Relaxed structures: Mg5Zn2O7

Biaxial strain was applied to Mg5Zn2O7 in the (100) plane. Positive strain is tensile. Indices refer to the conventional cell of the ordered crystal (C2/m). On the cubic axes of the simpler crystal in which Mg and Zn aren't told apart, (100) is of the type {211}. The atoms and the rest of the lattice relaxed, so that the only stress is the imposed one.

Mg5Zn2O7 (C2/m), relaxed in PBE (VASP):
{"group": "C2/m", "cell": {"a": 13.159, "b": 3.024, "c": 7.404, "beta": 111.95}, "sites": [["Mg", "2a", 0, 0, 0], ["Mg", "4i", 0.1411, 0, 0.429], ["Mg", "4i", 0.2163, 0.5, 0.1462], ["O", "2c", 0, 0, 0.5], ["O", "4i", 0.0729, 0.5, 0.2131], ["O", "4i", 0.1455, 0, 0.9364], ["O", "4i", 0.2155, 0.5, 0.6408], ["Zn", "4i", 0.0724, 0.5, 0.7185]]}

Mg5Zn2O7 (C2/m), -1.5% biaxial strain in the (100) plane, relaxed in PBE (VASP):
{"group": "P-1", "cell": {"a": 2.978, "b": 6.794, "c": 7.293, "alpha": 68.8, "beta": 90.0, "gamma": 77.34}, "sites": [["Mg", "1a", 0, 0, 0], ["Mg", "2i", 0.1413, 0.7174, 0.4291], ["Mg", "2i", 0.2838, 0.4324, 0.8535], ["O", "1b", 0, 0, 0.5], ["O", "2i", 0.1456, 0.7088, 0.9361], ["O", "2i", 0.2844, 0.4313, 0.3593], ["O", "2i", 0.4269, 0.1462, 0.7871], ["Zn", "2i", 0.4275, 0.1451, 0.2813]]}

Mg5Zn2O7 (C2/m), +1.5% biaxial strain in the (100) plane, relaxed in PBE (VASP):
{"group": "C2/m", "cell": {"a": 13.06, "b": 3.069, "c": 7.515, "beta": 112.07}, "sites": [["Mg", "2a", 0, 0, 0], ["Mg", "4i", 0.141, 0, 0.4289], ["Mg", "4i", 0.2164, 0.5, 0.1458], ["O", "2c", 0, 0, 0.5], ["O", "4i", 0.0727, 0.5, 0.2133], ["O", "4i", 0.1453, 0, 0.9367], ["O", "4i", 0.2152, 0.5, 0.6409], ["Zn", "4i", 0.0722, 0.5, 0.7181]]}

Mg5Zn2O7 (C2/m), +3% biaxial strain in the (100) plane, relaxed in PBE (VASP):
{"group": "P-1", "cell": {"a": 3.114, "b": 6.663, "c": 7.627, "alpha": 111.44, "beta": 90.0, "gamma": 103.52}, "sites": [["Mg", "1a", 0, 0, 0], ["Mg", "2i", 0.1409, 0.2817, 0.4287], ["Mg", "2i", 0.2835, 0.5671, 0.8547], ["O", "1b", 0, 0, 0.5], ["O", "2i", 0.1453, 0.2906, 0.9374], ["O", "2i", 0.285, 0.57, 0.3589], ["O", "2i", 0.4275, 0.8552, 0.7864], ["Zn", "2i", 0.4282, 0.8557, 0.2823]]}

Mg5Zn2O7 (C2/m), +3% biaxial strain in the (100) plane, other dimensions held, relaxed in PBE (VASP):
{"group": "P-1", "cell": {"a": 3.114, "b": 6.788, "c": 7.626, "alpha": 111.91, "beta": 90.0, "gamma": 103.26}, "sites": [["Mg", "1a", 0, 0, 0], ["Mg", "2i", 0.1409, 0.2818, 0.429], ["Mg", "2i", 0.2835, 0.5671, 0.8543], ["O", "1b", 0, 0, 0.5], ["O", "2i", 0.1451, 0.2903, 0.9363], ["O", "2i", 0.2849, 0.5698, 0.3588], ["O", "2i", 0.4274, 0.8549, 0.7866], ["Zn", "2i", 0.4282, 0.8557, 0.282]]}
